Relaxed structures: La3SO3

One point defect at a time was put into La3SO3: S vacancy; Cu interstitial. The perfect cell has 28 atoms. Its lattice was held, and the atoms relaxed.

La3SO3 (R-3), relaxed in r2SCAN+D3(BJ):
{"group": "R-3", "cell": {"a": 6.994, "c": 20.688}, "sites": [["La", "18f", 0.0002, 0.6673, 0.407], ["O", "18f", 0.0005, 0.6681, 0.6233], ["S", "6c", 0, 0, 0.1667]]}

A neutral S vacancy in La3SO3 (R-3), 28-atom cell, relaxed in r2SCAN:
{"group": "R3", "cell": {"a": 7.016, "c": 41.572}, "sites": [["La", "9b", 0, 0.6666, 0.797], ["La", "9b", 0.0001, 0.3334, 0.5371], ["La", "9b", 0.0002, 0.3334, 0.3697], ["La", "9b", 0.0005, 0.6668, 0.2963], ["O", "9b", 0.0001, 0.3326, 0.3112], ["O", "9b", 0.0005, 0.6679, 0.6879], ["O", "9b", 0.0016, 0.6682, 0.1888], ["O", "9b", 0.0017, 0.335, 0.4787], ["S", "3a", 0, 0, 0.0833], ["S", "3a", 0, 0, 0.4167], ["S", "3a", 0, 0, 0.9167]]}

A neutral S vacancy in La3SO3 (R-3), 28-atom cell, relaxed in PBEsol:
{"group": "R3", "cell": {"a": 6.949, "c": 41.03}, "sites": [["La", "9b", 0.0001, 0.3328, 0.1295], ["La", "9b", 0.0003, 0.334, 0.2968], ["La", "9b", 0.0006, 0.6668, 0.0372], ["La", "9b", 0.0009, 0.6675, 0.5365], ["O", "9b", 0.0005, 0.3328, 0.689], ["O", "9b", 0.0012, 0.6676, 0.9787], ["O", "9b", 0.0015, 0.6682, 0.4776], ["O", "9b", 0.0017, 0.335, 0.8547], ["S", "3a", 0, 0, 0.0833], ["S", "3a", 0, 0, 0.5834], ["S", "3a", 0, 0, 0.9167]]}

A neutral S vacancy in La3SO3 (R-3), 28-atom cell, relaxed in r2SCAN+D3(BJ):
{"group": "R3", "cell": {"a": 6.994, "c": 41.377}, "sites": [["La", "9b", 0.0001, 0.3329, 0.2968], ["La", "9b", 0.0002, 0.3334, 0.4628], ["La", "9b", 0.0003, 0.6673, 0.3705], ["La", "9b", 0.0003, 0.6667, 0.8699], ["O", "9b", 0, 0.3319, 0.1881], ["O", "9b", 0.0001, 0.6654, 0.1444], ["O", "9b", 0.0008, 0.334, 0.3556], ["O", "9b", 0.0011, 0.6672, 0.9786], ["S", "3a", 0, 0, 0.0833], ["S", "3a", 0, 0, 0.5833], ["S", "3a", 0, 0, 0.9167]]}

A neutral S vacancy in La3SO3 (R-3), 28-atom cell, relaxed in HSE06:
{"group": "R3", "cell": {"a": 6.993, "c": 41.454}, "sites": [["La", "9b", 0, 0.6666, 0.4636], ["La", "9b", 0, 0.3333, 0.5371], ["La", "9b", 0.0002, 0.3334, 0.3697], ["La", "9b", 0.0004, 0.6669, 0.2963], ["O", "9b", 0.0001, 0.6648, 0.8554], ["O", "9b", 0.0004, 0.6683, 0.688], ["O", "9b", 0.0006, 0.3327, 0.3112], ["O", "9b", 0.0019, 0.3352, 0.4787], ["S", "3a", 0, 0, 0.0833], ["S", "3a", 0, 0, 0.4167], ["S", "3a", 0, 0, 0.9167]]}

A neutral Cu interstitial in La3SO3 (R-3), 28-atom cell, spin-polarized, relaxed in r2SCAN:
{"group": "R-3", "cell": {"a": 7.016, "c": 41.572}, "sites": [["Cu", "3a", 0, 0, 0], ["La", "18f", 0.0002, 0.6662, 0.0481], ["La", "18f", 0.0003, 0.3339, 0.7874], ["O", "18f", 0.0003, 0.6684, 0.4392], ["O", "18f", 0.001, 0.6649, 0.9371], ["S", "6c", 0, 0, 0.1667], ["S", "6c", 0, 0, 0.3334]]}

A neutral Cu interstitial in La3SO3 (R-3), 28-atom cell, spin-polarized, relaxed in PBEsol:
{"group": "R-3", "cell": {"a": 6.949, "c": 41.03}, "sites": [["Cu", "3b", 0, 0, 0.5], ["La", "18f", 0.0006, 0.3365, 0.5475], ["La", "18f", 0.0006, 0.3324, 0.3794], ["O", "18f", 0.0004, 0.6684, 0.2292], ["O", "18f", 0.0012, 0.332, 0.9392], ["S", "6c", 0, 0, 0.1666], ["S", "6c", 0, 0, 0.3333]]}

A neutral Cu interstitial in La3SO3 (R-3), 28-atom cell, spin-polarized, relaxed in r2SCAN+D3(BJ) (doubtful):
{"group": "R-3", "cell": {"a": 6.994, "c": 41.377}, "sites": [["Cu", "3b", 0, 0, 0.5], ["La", "18f", 0.0002, 0.3342, 0.548], ["La", "18f", 0.0002, 0.3342, 0.7125], ["O", "18f", 0.0005, 0.3322, 0.9393], ["O", "18f", 0.0007, 0.3357, 0.4372], ["S", "6c", 0, 0, 0.1666], ["S", "6c", 0, 0, 0.3333]]}

A neutral Cu interstitial in La3SO3 (R-3), 28-atom cell, spin-polarized, relaxed in HSE06 (doubtful):
{"group": "R-3", "cell": {"a": 6.993, "c": 41.454}, "sites": [["Cu", "3a", 0, 0, 0], ["La", "18f", 0.0001, 0.3341, 0.7875], ["La", "18f", 0.0002, 0.666, 0.0485], ["O", "18f", 0.0006, 0.6651, 0.9369], ["O", "18f", 0.0007, 0.6689, 0.4394], ["S", "6c", 0, 0, 0.1667], ["S", "6c", 0, 0, 0.3334]]}
